Tetragonal AgLiInGaSe4 from first principles

AgLiInGaSe4 was derived from AgCuInGaSe4 (I-4) by replacing Cu by Li.

How was it computed?
Structure relaxed by r2SCAN in our DFT code. Relaxed separately: the hybrid HSE06 (VASP), PBEsol (our DFT code) and the machine-learned potential MACE-MPA-0.

Computing times, on virtual CPUs of a shared AMD EPYC server
Method | k-points | One run
r2SCAN (our DFT code) | 6×6×6 | 89 s on 1 CPU
PBEsol (our DFT code) | 6×6×6 | 58 s on 1 CPU
HSE06 (VASP) | 3×3×3 | not given
MACE-MPA-0 | n/a | under 1 s on 1 CPU
One run is the wall time to compute the 8-atom cell from scratch, at fixed geometry with those k-points, plus any analysis of its bands, orbitals and charges, which differs between methods. Semilocal runs correct the energies, forces and stresses of HSE06 (VASP) for a coarse k-mesh, and a single run's time leaves them out.

The HSE06 k-mesh is coarse, which can put its gap about 0.1 eV off.

Where are the atoms?
data_AgLiInGaSe4
_symmetry_space_group_name_H-M 'I-4'
_symmetry_Int_Tables_number 82
_cell_length_a 6.003
_cell_length_b 6.003
_cell_length_c 11.347
_cell_angle_alpha 90
_cell_angle_beta 90
_cell_angle_gamma 90
loop_
_atom_site_label
_atom_site_fract_x
_atom_site_fract_y
_atom_site_fract_z
Li1 0.5 0 0.25
Ga1 0 0 0.5
Se1 0.2719 0.2628 0.1228
Ag1 0 0 0
In1 0 0.5 0.25

Li has 4 Se at 2.54 Å; In has 4 Se at 2.60 Å; Ga has 4 Se at 2.42 Å.

What does the calculation predict?
Property | r2SCAN | HSE06 | PBEsol | MACE-MPA-0
Band gap (eV) | 1.48 | 2.04 | 0.94 | n/a
Formation energy (eV/atom) | −0.799 | −0.804 | −0.629 | −0.683
Volume per atom (Å³) | 25.55 | 25.66 | 24.97 | 26.38
Bulk modulus (GPa) | n/a | n/a | 44 | 36
Harmonic-mean electron mass (m_e) | 0.172 | 0.179 | 0.127 | n/a
Harmonic-mean hole mass (m_e) | 0.46 | 0.48 | 0.33 | n/a
Shear modulus (GPa) | n/a | n/a | 16 | 15
Debye temperature from elasticity (K) | n/a | n/a | 201 | 199

In r2SCAN the gap is direct; the valence edge is mainly Se p.

What is known of its stability?
At 0 K, r2SCAN finds no imaginary vibration at the zone centre.